Relaxed structures: Ni3Cu

In Ni3Cu, one Cu atom in 8 was replaced by Fe, Pd or Ag. All runs used one cell of 32 atoms, in which the atoms and the lattice relaxed.

Ni3Cu (P4/mmm), spin-polarized, relaxed in PBEsol:
{"group": "P4/mmm", "cell": {"a": 2.465, "c": 6.977}, "sites": [["Cu", "1b", 0, 0, 0.5], ["Ni", "1a", 0, 0, 0], ["Ni", "2h", 0.5, 0.5, 0.2432]]}

Fe substituting for Cu in Ni3Cu (P4/mmm), 1 in 8, spin-polarized, relaxed in PBEsol:
{"group": "I4/mmm", "cell": {"a": 6.981, "c": 13.915}, "sites": [["Cu", "2b", 0, 0, 0.5], ["Cu", "4c", 0, 0.5, 0], ["Cu", "8h", 0.2484, 0.2484, 0.5], ["Fe", "2a", 0, 0, 0], ["Ni", "4d", 0, 0.5, 0.25], ["Ni", "4e", 0, 0, 0.2498], ["Ni", "8f", 0.25, 0.25, 0.25], ["Ni", "16n", 0, 0.2485, 0.1267], ["Ni", "16n", 0, 0.2501, 0.3714]]}

Fe substituting for Cu in Ni3Cu (P4/mmm), 1 in 8, spin-polarized, relaxed in r2SCAN:
{"group": "I4/mmm", "cell": {"a": 7.017, "c": 13.961}, "sites": [["Cu", "2b", 0, 0, 0.5], ["Cu", "4c", 0, 0.5, 0], ["Cu", "8h", 0.2476, 0.2476, 0.5], ["Fe", "2a", 0, 0, 0], ["Ni", "4d", 0, 0.5, 0.25], ["Ni", "4e", 0, 0, 0.2499], ["Ni", "8f", 0.25, 0.25, 0.25], ["Ni", "16n", 0, 0.2487, 0.127], ["Ni", "16n", 0, 0.2501, 0.371]]}

Pd substituting for Cu in Ni3Cu (P4/mmm), 1 in 8, spin-polarized, relaxed in PBEsol:
{"group": "I4/mmm", "cell": {"a": 6.993, "c": 14.033}, "sites": [["Cu", "2b", 0, 0, 0.5], ["Cu", "4c", 0, 0.5, 0], ["Cu", "8h", 0.2455, 0.2455, 0.5], ["Ni", "4d", 0, 0.5, 0.25], ["Ni", "4e", 0, 0, 0.2494], ["Ni", "8f", 0.25, 0.25, 0.25], ["Ni", "16n", 0, 0.2491, 0.3709], ["Ni", "16n", 0, 0.2533, 0.1297], ["Pd", "2a", 0, 0, 0]]}

Pd substituting for Cu in Ni3Cu (P4/mmm), 1 in 8, spin-polarized, relaxed in r2SCAN:
{"group": "I4/mmm", "cell": {"a": 7.022, "c": 14.088}, "sites": [["Cu", "2b", 0, 0, 0.5], ["Cu", "4c", 0, 0.5, 0], ["Cu", "8h", 0.2453, 0.2453, 0.5], ["Ni", "4d", 0, 0.5, 0.25], ["Ni", "4e", 0, 0, 0.2491], ["Ni", "8f", 0.25, 0.25, 0.25], ["Ni", "16n", 0, 0.2489, 0.3706], ["Ni", "16n", 0, 0.2537, 0.1298], ["Pd", "2a", 0, 0, 0]]}

Ag substituting for Cu in Ni3Cu (P4/mmm), 1 in 8, spin-polarized, relaxed in PBEsol:
{"group": "I4/mmm", "cell": {"a": 7.003, "c": 14.06}, "sites": [["Ag", "2a", 0, 0, 0], ["Cu", "2b", 0, 0, 0.5], ["Cu", "4c", 0, 0.5, 0], ["Cu", "8h", 0.2442, 0.2442, 0.5], ["Ni", "4d", 0, 0.5, 0.25], ["Ni", "4e", 0, 0, 0.249], ["Ni", "8f", 0.25, 0.25, 0.25], ["Ni", "16n", 0, 0.2489, 0.3706], ["Ni", "16n", 0, 0.2551, 0.1307]]}

Ag substituting for Cu in Ni3Cu (P4/mmm), 1 in 8, spin-polarized, relaxed in r2SCAN:
{"group": "I4/mmm", "cell": {"a": 7.037, "c": 14.1}, "sites": [["Ag", "2a", 0, 0, 0], ["Cu", "2b", 0, 0, 0.5], ["Cu", "4c", 0, 0.5, 0], ["Cu", "8h", 0.2439, 0.2439, 0.5], ["Ni", "4d", 0, 0.5, 0.25], ["Ni", "4e", 0, 0, 0.249], ["Ni", "8f", 0.25, 0.25, 0.25], ["Ni", "16n", 0, 0.2488, 0.3704], ["Ni", "16n", 0, 0.2554, 0.1308]]}
